Trigonal Y3ZnAg2 from first principles

Y3ZnAg2 was derived from HoAg (Pm-3m) by replacing Ho by Y, then replacing 33.3% of the Ag by Zn in an ordered pattern.

How was it computed?
r2SCAN: meta-GGA DFT (VASP), gave the structure
PBEsol: plane-wave DFT (GPAW), relaxed for itself
PET-OMAD-S: machine-learned potential, relaxed for itself
LDA: plane-wave DFT (Quantum ESPRESSO), at the r2SCAN geometry

Computing times, on virtual CPUs of a shared Intel Xeon server
Method | k-points | One run
r2SCAN (VASP) | 9×9×6 | not given
r2SCAN (GPAW) | 9×9×6 | 2 min on 8 CPUs
PBEsol (GPAW) | 9×9×6 | 2.1 min on 2 CPUs
LDA (Quantum ESPRESSO) | 9×9×6 | not given
SCAN (VASP) | 9×9×6 | not given
PET-OMAD-S | n/a | under 1 s on 1 CPU
One run is the wall time to compute the 6-atom cell from scratch, at fixed geometry with those k-points, plus any analysis of its bands, orbitals and charges, which differs between methods.

The density of states is a broadened average over interpolated bands, and can be 20% or more from the value at the Fermi level itself.

Where are the atoms?
Trigonal, P-3m1 (No. 164), with a = 5.098 Å, c = 6.261 Å
Zn 1a (0, 0, 0)
Ag 2d (2/3, 1/3, 0.324)
Y 2d (1/3, 2/3, 0.166), 1b (0, 0, 1/2)

What does the calculation predict?
Property | r2SCAN | PBEsol | PET-OMAD-S | LDA
Formation energy (eV/atom) | −0.369 | −0.356 | −0.350 | n/a
Volume per atom (Å³) | 23.49 | 22.57 | 22.62 | n/a
Bulk modulus (GPa) | n/a | n/a | 67 | n/a
Density of states within 0.4 eV of E_F (states/eV per atom) | 0.70 | 0.85 | n/a | 0.89

It has no band gap in r2SCAN.

What is known of its stability?
At 0 K, PET-OMAD-S finds no imaginary vibration in a supercell of 48 atoms.